Relaxed structures: Mg2Cd2S2TeSe

In Mg2Cd2S2TeSe, every Mg atom was replaced by Zn or Hg. Each began in the structure of Mg2Cd2S2TeSe, and the atoms and the lattice relaxed within its symmetry.

Zn2Cd2S2TeSe (P4/mmm), unstable to distortion according to a learned potential, relaxed in PBEsol:
{"group": "P4/mmm", "cell": {"a": 5.563, "c": 5.338}, "sites": [["Cd", "2f", 0, 0.5, 0], ["S", "2e", 0, 0.5, 0.5], ["Se", "1c", 0.5, 0.5, 0], ["Te", "1a", 0, 0, 0], ["Zn", "1b", 0, 0, 0.5], ["Zn", "1d", 0.5, 0.5, 0.5]]}

Zn2Cd2S2TeSe (P4/mmm), unstable to distortion according to a learned potential, relaxed in HSE06:
{"group": "P4/mmm", "cell": {"a": 5.628, "c": 5.394}, "sites": [["Cd", "2f", 0, 0.5, 0], ["S", "2e", 0, 0.5, 0.5], ["Se", "1c", 0.5, 0.5, 0], ["Te", "1a", 0, 0, 0], ["Zn", "1b", 0, 0, 0.5], ["Zn", "1d", 0.5, 0.5, 0.5]]}

Hg2Cd2S2TeSe (P4/mmm), unstable to distortion according to a learned potential, relaxed in PBEsol:
{"group": "P4/mmm", "cell": {"a": 5.689, "c": 5.583}, "sites": [["Cd", "2f", 0, 0.5, 0], ["Hg", "1b", 0, 0, 0.5], ["Hg", "1d", 0.5, 0.5, 0.5], ["S", "2e", 0, 0.5, 0.5], ["Se", "1c", 0.5, 0.5, 0], ["Te", "1a", 0, 0, 0]]}

Hg2Cd2S2TeSe (P4/mmm), unstable to distortion according to a learned potential, relaxed in r2SCAN+D3(BJ):
{"group": "P4/mmm", "cell": {"a": 5.736, "c": 5.586}, "sites": [["Cd", "2f", 0, 0.5, 0], ["Hg", "1b", 0, 0, 0.5], ["Hg", "1d", 0.5, 0.5, 0.5], ["S", "2e", 0, 0.5, 0.5], ["Se", "1c", 0.5, 0.5, 0], ["Te", "1a", 0, 0, 0]]}

Hg2Cd2S2TeSe (P4/mmm), unstable to distortion according to a learned potential, relaxed in HSE06:
{"group": "P4/mmm", "cell": {"a": 5.764, "c": 5.619}, "sites": [["Cd", "2f", 0, 0.5, 0], ["Hg", "1b", 0, 0, 0.5], ["Hg", "1d", 0.5, 0.5, 0.5], ["S", "2e", 0, 0.5, 0.5], ["Se", "1c", 0.5, 0.5, 0], ["Te", "1a", 0, 0, 0]]}
